Crystal record: Co2PdNi2 (I4mm)

The starting structure is that of Co (Fm-3m), with 2/5 of the Co replaced by Ni and 1/5 of the Co replaced by Pd in one ordered arrangement.

Structure relaxed by LDA in a DFT program. Also run on that structure: r2SCAN. Relaxed separately: the machine-learned potential MACE-MPA-0.

Computing times, on virtual CPUs of a shared Intel Xeon (Granite Rapids) server
Method | k-points | One run
LDA | 14×14×14 | 36 s on 16 CPUs
r2SCAN | 14×14×14 | 2.2 min on 4 CPUs
MACE-MPA-0 | n/a | under 1 s on 1 CPU
One run is the wall time to compute the 5-atom cell from scratch, at fixed geometry with those k-points, plus any analysis of its bands, orbitals and charges, which differs between methods.

The density of states is a broadened average over interpolated bands, and can be 20% or more from the value at the Fermi level itself. Bulk Co2PdNi2 was computed with parallel spins. At its relaxed geometry under LDA, the lower of two antiparallel starts ends about 20 meV per magnetic atom higher, and no other order was tried.

The crystal is tetragonal (I4mm). Its primitive cell in extended XYZ format, in Å:
5
Lattice="0 -2.5057 0 -2.5057 0 0 -1.2529 1.2529 -8.7365" pbc="T T T"
Co -1.253 -1.253 -1.612
Co -2.506 0 -7.013
Ni -1.253 -1.253 -8.695
Ni -1.253 -1.253 -5.405
Pd -2.506 0 -3.485

Property | LDA | MACE-MPA-0 | r2SCAN
Formation energy (eV/atom) | 0.060 | 0.045 | n/a
Spin moment per atom (μB) | 0.98 | n/a | 1.10
Volume per atom (Å³) | 10.97 | 11.95 | n/a
Bulk modulus (GPa) | n/a | 200 | n/a
Density of states at E_F (states/eV per atom) | 1.17 | n/a | 0.82

It has no band gap in LDA, and the states at the Fermi level are mainly Co d and Ni d.

At 0 K, MACE-MPA-0 finds no imaginary vibration in a supercell of 80 atoms. In LDA it is unstable against its elements.